Relaxed structures: Co

Films of Co with (110) faces were cut to different thicknesses. Each has the bulk's composition, and bare surfaces. The in-plane lattice was held at the bulk's, and all atoms relaxed.

The (110) surface of Co (Fm-3m), 10.0 Å film, spin-polarized, relaxed in PBE:
8
Lattice="2.4914 0 0 0 3.5234 0 0 0 21.7345" pbc="T T F"
Co 1.246 1.762 6.636
Co 0 0 7.712
Co 1.246 1.762 9
Co 0 0 10.231
Co 1.246 1.762 11.503
Co 0 0 12.734
Co 1.246 1.762 14.023
Co 0 0 15.098

The (110) surface of Co (Fm-3m), 15.0 Å film, spin-polarized, relaxed in PBE:
12
Lattice="2.4914 0 0 0 3.5234 0 0 0 26.7256" pbc="T T F"
Co 1.246 1.762 6.641
Co 0 0 7.713
Co 1.246 1.762 9.004
Co 0 0 10.241
Co 1.246 1.762 11.502
Co 0 0 12.741
Co 1.246 1.762 13.984
Co 0 0 15.223
Co 1.246 1.762 16.484
Co 0 0 17.721
Co 1.246 1.762 19.012
Co 0 0 20.085

The (110) surface of Co (Fm-3m), 20.0 Å film, spin-polarized, relaxed in PBE:
16
Lattice="2.4914 0 0 0 3.5234 0 0 0 31.7167" pbc="T T F"
Co 1.246 1.762 6.647
Co 0 0 7.719
Co 1.246 1.762 9.01
Co 0 0 10.248
Co 1.246 1.762 11.509
Co 0 0 12.745
Co 1.246 1.762 13.989
Co 0 0 15.235
Co 1.246 1.762 16.481
Co 0 0 17.727
Co 1.246 1.762 18.972
Co 0 0 20.208
Co 1.246 1.762 21.469
Co 0 0 22.707
Co 1.246 1.762 23.998
Co 0 0 25.07
